Ge2ZrSnO6 (P4/mmm)

This crystal was derived from Pb2ZrTiO6 (P4/mmm; itself made from PbTiO3 by substitution) by replacing Ti by Sn, then replacing Pb by Ge.

Method
We optimised the atoms and lattice with plane-wave PBE in VASP, keeping the symmetry. We then ran the hybrid HSE06@PBE (GPAW) on the result. For comparison we relaxed it with the machine-learned potential SevenNet-l3i5.

Computing times, on virtual CPUs of a shared server
Method | k-points | One run
PBE (VASP) | 4×4×6 | not given
r2SCAN (VASP) | 4×4×6 | not given
HSE06@PBE (GPAW) | 3×3×3 | 2.6 min on 2 CPUs
SevenNet-l3i5 | n/a | under 1 s on 1 CPU
One run is the wall time to compute the 10-atom cell from scratch, at fixed geometry with those k-points, plus any analysis of its bands, orbitals and charges, which differs between methods.

A machine-learned potential finds that this structure, once disturbed, distorts and gains at least 325 meV per atom. The HSE06@PBE k-mesh misses a band edge, which was reached by a step of 0.58 eV along the PBE bands.

Structure
data_Ge2ZrSnO6
_symmetry_space_group_name_H-M 'P4/mmm'
_symmetry_Int_Tables_number 123
_cell_length_a 5.771
_cell_length_b 5.771
_cell_length_c 4.117
_cell_angle_alpha 90
_cell_angle_beta 90
_cell_angle_gamma 90
loop_
_atom_site_label
_atom_site_fract_x
_atom_site_fract_y
_atom_site_fract_z
O1 0 0 0
O2 0.248 0.248 0.5
O3 0.5 0.5 0
Sn1 0 0 0.5
Zr1 0.5 0.5 0.5
Ge1 0 0.5 0

Stability
At 0 K, PBE finds it unstable, with imaginary vibration at the zone centre (down to 254i cm⁻¹).

Properties
Property | Method and value
Band gap (eV) | PBE gives 1.53, HSE06@PBE gives 2.89
Formation energy (eV/atom) | PBE gives −1.548, SevenNet-l3i5 gives −1.454
Volume per atom (Å³) | PBE gives 13.71, SevenNet-l3i5 gives 13.59
Bulk modulus (GPa) | PBE gives 156, SevenNet-l3i5 gives 166
Harmonic-mean electron mass (m_e) | PBE gives 0.305
Shear modulus (GPa) | PBE gives 68, SevenNet-l3i5 gives 55

In PBE the gap is indirect; the valence edge is mainly O p; the conduction edge is mainly Ge p.